Relaxed structures: ZrC

Films of ZrC with (001) faces were cut to different thicknesses. Each has the bulk's composition, and bare surfaces. The in-plane lattice was held at the bulk's, and all atoms relaxed.

The (001) surface of ZrC (Fm-3m), 7.0 Å film, relaxed in PBEsol (Quantum ESPRESSO):
6
Lattice="3.3006 0 0 0 3.3006 0 0 0 17.6715" pbc="T T F"
C 0 0 6.525
Zr 1.65 1.65 6.589
Zr 0 0 8.836
C 1.65 1.65 8.836
C 0 0 11.146
Zr 1.65 1.65 11.082

The (001) surface of ZrC (Fm-3m), 11.7 Å film, relaxed in PBEsol (Quantum ESPRESSO):
10
Lattice="3.3006 0 0 0 3.3006 0 0 0 22.3431" pbc="T T F"
C 0 0 6.508
Zr 1.65 1.65 6.585
C 1.65 1.65 8.818
Zr 0 0 8.856
C 0 0 11.172
Zr 1.65 1.65 11.172
Zr 0 0 13.487
C 1.65 1.65 13.525
C 0 0 15.835
Zr 1.65 1.65 15.758
